Relaxed structures: Co4Pt3Pd

The amount of Al in Co4Pt3Pd was varied, by putting it in place of one Pt atom (site 3 of 3) in cells of 32 and 16 atoms. In each cell the atoms and the lattice relaxed.

Al substituting for Pt (site 3 of 3) in Co4Pt3Pd (Pmmm), 8.33% Al, spin-polarized, relaxed in PBEsol (VASP):
{"group": "Fmmm", "cell": {"a": 10.55, "b": 10.566, "c": 14.681}, "sites": [["Al", "4a", 0, 0, 0], ["Co", "32p", 0.1247, 0.1241, 0.3754], ["Co", "32p", 0.1251, 0.1245, 0.1257], ["Pd", "8e", 0.25, 0.25, 0], ["Pd", "8h", 0, 0.245, 0], ["Pt", "4b", 0, 0, 0.5], ["Pt", "8c", 0, 0.25, 0.25], ["Pt", "8d", 0.25, 0, 0.25], ["Pt", "8f", 0.25, 0.25, 0.25], ["Pt", "8g", 0.2452, 0, 0], ["Pt", "8i", 0, 0, 0.2494]]}

Al substituting for Pt (site 3 of 3) in Co4Pt3Pd (Pmmm), 16.7% Al, spin-polarized, relaxed in PBEsol (VASP):
{"group": "Cmmm", "cell": {"a": 5.255, "b": 14.704, "c": 5.264}, "sites": [["Al", "2c", 0, 0.5, 0.5], ["Co", "16r", 0.2483, 0.3746, 0.2525], ["Pd", "2a", 0, 0, 0], ["Pd", "2b", 0, 0.5, 0], ["Pt", "2d", 0, 0, 0.5], ["Pt", "4i", 0, 0.2497, 0], ["Pt", "4j", 0, 0.2501, 0.5]]}
